Relaxed structures: WO3

One point defect at a time was put into WO3: O vacancy; W vacancy; F interstitial. The perfect cell has 32 atoms. Its lattice was held, and the atoms relaxed.

A neutral O vacancy in WO3 (Pm-3m), 32-atom cell, spin-polarized, relaxed in PBE (VASP):
{"group": "P4/mmm", "cell": {"a": 7.669, "c": 7.669}, "sites": [["O", "1b", 0, 0, 0.5], ["O", "1c", 0.5, 0.5, 0], ["O", "1d", 0.5, 0.5, 0.5], ["O", "2e", 0, 0.5, 0.5], ["O", "2f", 0, 0.5, 0], ["O", "8s", 0, 0.2446, 0.2389], ["O", "8t", 0.2487, 0.5, 0.25], ["W", "2g", 0, 0, 0.2636], ["W", "2h", 0.5, 0.5, 0.2501], ["W", "4i", 0, 0.5, 0.248]]}

A neutral W vacancy in WO3 (Pm-3m), 32-atom cell, spin-polarized, relaxed in PBE (VASP):
{"group": "Pm-3m", "cell": {"a": 7.669}, "sites": [["O", "6e", 0, 0, 0.2535], ["O", "6f", 0.25, 0.5, 0.5], ["O", "12h", 0, 0.2512, 0.5], ["W", "1b", 0.5, 0.5, 0.5], ["W", "3c", 0, 0.5, 0.5], ["W", "3d", 0, 0, 0.5]]}

A neutral F interstitial in WO3 (Pm-3m), 32-atom cell, spin-polarized, relaxed in PBE (VASP):
{"group": "Pm-3m", "cell": {"a": 7.669}, "sites": [["F", "1a", 0, 0, 0], ["O", "12i", 0, 0.2526, 0.2526], ["O", "12j", 0.2507, 0.2507, 0.5], ["W", "8g", 0.2499, 0.2499, 0.2499]]}
